Monoclinic In5Al3P8 from first principles

In5Al3P8 was built from In5Al3As8 (Cm; itself made from InAs by substitution) by replacing As by P.

We optimised the atoms and lattice with plane-wave HSE06 in our DFT code, keeping the symmetry. We then ran r2SCAN+SOC (our DFT code) on the result. For comparison we relaxed it with r2SCAN (our DFT code).

Computing times, on virtual CPUs of a shared AMD EPYC server
Method | k-points | One run
HSE06 (our DFT code) | 4×2×4 | 1.8 min on 2 CPUs
r2SCAN (our DFT code) | 6×4×6 | 3.2 min on 1 CPU
r2SCAN+SOC (our DFT code) | 6×4×6 | 1.9 min on 4 CPUs
DSH (our DFT code) | 3×2×3 | 79 s on 2 CPUs
One run is the wall time to compute the 16-atom cell from scratch, at fixed geometry with those k-points, plus any analysis of its bands, orbitals and charges, which differs between methods. One run of DSH (our DFT code) leaves out the run for its permittivity. Semilocal runs correct the energies, forces and stresses of HSE06 (our DFT code) for a coarse k-mesh, and a single run's time leaves them out.

The formation energy's elemental references include orthorhombic P. The HSE06 k-mesh is coarse, which can put its gap about 0.05 eV off.

The crystal is monoclinic (Cm). Its primitive cell in extended XYZ format, in Å:
16
Lattice="0 4.0537 0 -0.6222 0 7.0007 13.2949 -2.0268 -0.0073" pbc="T T T"
Al 0.573 0 2.41
Al 7.407 0 0.678
Al 10.559 0 3.243
P -0.009 0 0.113
P 12.948 0 3.357
P 2.756 2.027 6.104
P 6.539 2.027 1.662
P 9.77 2.027 4.283
P 2.945 0 2.632
P 6.286 0 5.346
P 9.764 0 0.988
In 0.242 2.027 5.867
In 3.981 2.027 1.537
In 7.224 2.027 4.131
In 10.146 2.027 6.821
In 3.758 0 5.027

Al has 4 P at 2.37 to 2.42 Å; In has 4 P at 2.50 to 2.57 Å.

At 0 K, HSE06 finds no imaginary vibration at the zone centre.

Property | Method and value
Band gap (eV) | HSE06 gives 2.18, r2SCAN gives 1.82, r2SCAN+SOC gives 1.81
Formation energy (eV/atom) | HSE06 gives −0.471, r2SCAN gives −0.500
Volume per atom (Å³) | HSE06 gives 23.58, r2SCAN gives 23.63
Harmonic-mean hole mass (m_e) | r2SCAN gives 0.28

In HSE06 the gap is direct. LDA in the program VASP disagrees on the band gap, giving 1.16 eV. PBEsol in our DFT code disagrees on the formation energy, giving −0.335 eV/atom.